Relaxed structures: IrPdSi

In IrPdSi, every Ir atom was replaced by Co or Ru. Each began in the structure of IrPdSi, and the atoms and the lattice relaxed within its symmetry.

IrPdSi (F-43m), relaxed in r2SCAN+rVV10:
{"group": "F-43m", "cell": {"a": 5.612}, "sites": [["Ir", "4a", 0, 0, 0], ["Pd", "4b", 0, 0, 0.5], ["Si", "4c", 0.25, 0.25, 0.25]]}

CoPdSi (F-43m), relaxed in r2SCAN+rVV10:
{"group": "F-43m", "cell": {"a": 5.44}, "sites": [["Co", "4a", 0, 0, 0], ["Pd", "4b", 0, 0, 0.5], ["Si", "4c", 0.25, 0.25, 0.25]]}

RuPdSi (F-43m), relaxed in r2SCAN+rVV10:
{"group": "F-43m", "cell": {"a": 5.605}, "sites": [["Pd", "4b", 0, 0, 0.5], ["Ru", "4a", 0, 0, 0], ["Si", "4c", 0.25, 0.25, 0.25]]}

CoPdSi (F-43m), held on the lattice of IrPdSi, spin-polarized, relaxed in r2SCAN:
{"group": "F-43m", "cell": {"a": 5.627}, "sites": [["Co", "4a", 0, 0, 0], ["Pd", "4b", 0, 0, 0.5], ["Si", "4c", 0.25, 0.25, 0.25]]}

CoPdSi (F-43m), held on the lattice of IrPdSi, spin-polarized, relaxed in r2SCAN+rVV10:
{"group": "F-43m", "cell": {"a": 5.612}, "sites": [["Co", "4a", 0, 0, 0], ["Pd", "4b", 0, 0, 0.5], ["Si", "4c", 0.25, 0.25, 0.25]]}
